Crystal record: InAl2Ga3N6 (P1)

This crystal was modelled from InGa5P6 (R3; itself made from GaP by substitution) by replacing P by N, then replacing 40% of the Ga by Al in an ordered pattern.

We optimised the atoms and lattice with plane-wave PBEsol in VASP. We then ran the hybrid HSE06@PBE (GPAW) on the result. For comparison we relaxed it with the machine-learned potential PET-MAD-S 1.6+D3(BJ).

Computing times, on virtual CPUs of a shared server
Method | k-points | One run
PBEsol (VASP) | 5×5×5 | not given
HSE06@PBE (GPAW) | 3×3×3 | 3.3 min on 2 CPUs
PET-MAD-S 1.6+D3(BJ) | n/a | under 1 s on 1 CPU
One run is the wall time to compute the 12-atom cell from scratch, at fixed geometry with those k-points, plus any analysis of its bands, orbitals and charges, which differs between methods.

The crystal is triclinic (P1). Its primitive cell in fractional coordinates:
a, b, c = 6.128, 6.119, 6.122 Å; α, β, γ = 54.12°, 54.09°, 54.12°
N 0.9905 0.2664 0.6133
N 0.1238 0.1297 0.1151
N 0.6152 0.9912 0.268
N 0.8073 0.7932 0.8015
N 0.2647 0.6104 0.9883
N 0.4513 0.4604 0.4662
Ga 0.8387 0.1648 0.494
Ga 0.9989 0.996 0.9962
Ga 0.4951 0.8403 0.1653
Al 0.1649 0.4955 0.839
Al 0.3335 0.3362 0.3341
In 0.6641 0.6637 0.667

At 0 K, PET-MAD-S 1.6+D3(BJ) finds no imaginary vibration at the zone centre.

Band gap (eV): PBEsol gives 2.03, HSE06@PBE gives 3.28
Formation energy (eV/atom): PBEsol gives −0.796, PET-MAD-S 1.6+D3(BJ) gives −0.926
Volume per atom (Å³): PBEsol gives 11.67, PET-MAD-S 1.6+D3(BJ) gives 11.56
Bulk modulus (GPa): PET-MAD-S 1.6+D3(BJ) gives 190
Harmonic-mean electron mass (m_e): PBEsol gives 0.199
Harmonic-mean hole mass (m_e): PBEsol gives 0.51

In PBEsol the gap is direct; the valence edge is mainly N p; the conduction edge is mainly N s and Ga s.